Relaxed structures: In3AlP2As2

In In3AlP2As2, every P atom was replaced by N or Sb. Each began in the structure of In3AlP2As2, and the atoms and the lattice relaxed within its symmetry.

In3AlP2As2 (R3m), relaxed in r2SCAN:
{"group": "R3m", "cell": {"a": 4.17, "c": 40.907}, "sites": [["Al", "3a", 0, 0, 0.2498], ["As", "3a", 0, 0, 0.3097], ["As", "3a", 0, 0, 0.5651], ["In", "3a", 0, 0, 0.0001], ["In", "3a", 0, 0, 0.5003], ["In", "3a", 0, 0, 0.7501], ["P", "3a", 0, 0, 0.0624], ["P", "3a", 0, 0, 0.8125]]}

In3AlP2As2 (R3m), relaxed in PBEsol:
{"group": "R3m", "cell": {"a": 4.156, "c": 40.744}, "sites": [["Al", "3a", 0, 0, 0.2497], ["As", "3a", 0, 0, 0.3098], ["As", "3a", 0, 0, 0.565], ["In", "3a", 0, 0, 0.0002], ["In", "3a", 0, 0, 0.5001], ["In", "3a", 0, 0, 0.7501], ["P", "3a", 0, 0, 0.0625], ["P", "3a", 0, 0, 0.8125]]}

In3AlP2As2 (R3m), relaxed in HSE06:
{"group": "R3m", "cell": {"a": 4.169, "c": 40.888}, "sites": [["Al", "3a", 0, 0, 0.7501], ["As", "3a", 0, 0, 0.435], ["As", "3a", 0, 0, 0.6902], ["In", "3a", 0, 0, 0.25], ["In", "3a", 0, 0, 0.4998], ["In", "3a", 0, 0, 0.9999], ["P", "3a", 0, 0, 0.1875], ["P", "3a", 0, 0, 0.9375]]}

In3AlN2As2 (R3m), relaxed in r2SCAN:
{"group": "R3m", "cell": {"a": 3.824, "c": 38.277}, "sites": [["Al", "3a", 0, 0, 0.7509], ["As", "3a", 0, 0, 0.4411], ["As", "3a", 0, 0, 0.687], ["In", "3a", 0, 0, 0.2491], ["In", "3a", 0, 0, 0.5104], ["In", "3a", 0, 0, 0.9875], ["N", "3a", 0, 0, 0.1926], ["N", "3a", 0, 0, 0.9313]]}

In3AlN2As2 (R3m), relaxed in PBEsol:
{"group": "R3m", "cell": {"a": 3.805, "c": 38.333}, "sites": [["Al", "3a", 0, 0, 0.2491], ["As", "3a", 0, 0, 0.313], ["As", "3a", 0, 0, 0.5585], ["In", "3a", 0, 0, 0.013], ["In", "3a", 0, 0, 0.4893], ["In", "3a", 0, 0, 0.751], ["N", "3a", 0, 0, 0.0688], ["N", "3a", 0, 0, 0.8073]]}

In3AlN2As2 (R3m), relaxed in HSE06:
{"group": "R3m", "cell": {"a": 3.817, "c": 38.254}, "sites": [["Al", "3a", 0, 0, 0.7507], ["As", "3a", 0, 0, 0.4412], ["As", "3a", 0, 0, 0.6869], ["In", "3a", 0, 0, 0.2491], ["In", "3a", 0, 0, 0.5104], ["In", "3a", 0, 0, 0.9875], ["N", "3a", 0, 0, 0.1928], ["N", "3a", 0, 0, 0.9314]]}

In3AlSb2As2 (R3m), relaxed in r2SCAN:
{"group": "R3m", "cell": {"a": 4.401, "c": 43.292}, "sites": [["Al", "3a", 0, 0, 0.7497], ["As", "3a", 0, 0, 0.4316], ["As", "3a", 0, 0, 0.693], ["In", "3a", 0, 0, 0.0068], ["In", "3a", 0, 0, 0.2497], ["In", "3a", 0, 0, 0.4929], ["Sb", "3a", 0, 0, 0.1848], ["Sb", "3a", 0, 0, 0.9415]]}

In3AlSb2As2 (R3m), relaxed in PBEsol:
{"group": "R3m", "cell": {"a": 4.384, "c": 43.075}, "sites": [["Al", "3a", 0, 0, 0.75], ["As", "3a", 0, 0, 0.4314], ["As", "3a", 0, 0, 0.693], ["In", "3a", 0, 0, 0.0068], ["In", "3a", 0, 0, 0.2497], ["In", "3a", 0, 0, 0.4928], ["Sb", "3a", 0, 0, 0.1848], ["Sb", "3a", 0, 0, 0.9415]]}

In3AlSb2As2 (R3m), relaxed in HSE06:
{"group": "R3m", "cell": {"a": 4.398, "c": 43.246}, "sites": [["Al", "3a", 0, 0, 0.7497], ["As", "3a", 0, 0, 0.4318], ["As", "3a", 0, 0, 0.6929], ["In", "3a", 0, 0, 0.0067], ["In", "3a", 0, 0, 0.2497], ["In", "3a", 0, 0, 0.4931], ["Sb", "3a", 0, 0, 0.1848], ["Sb", "3a", 0, 0, 0.9414]]}
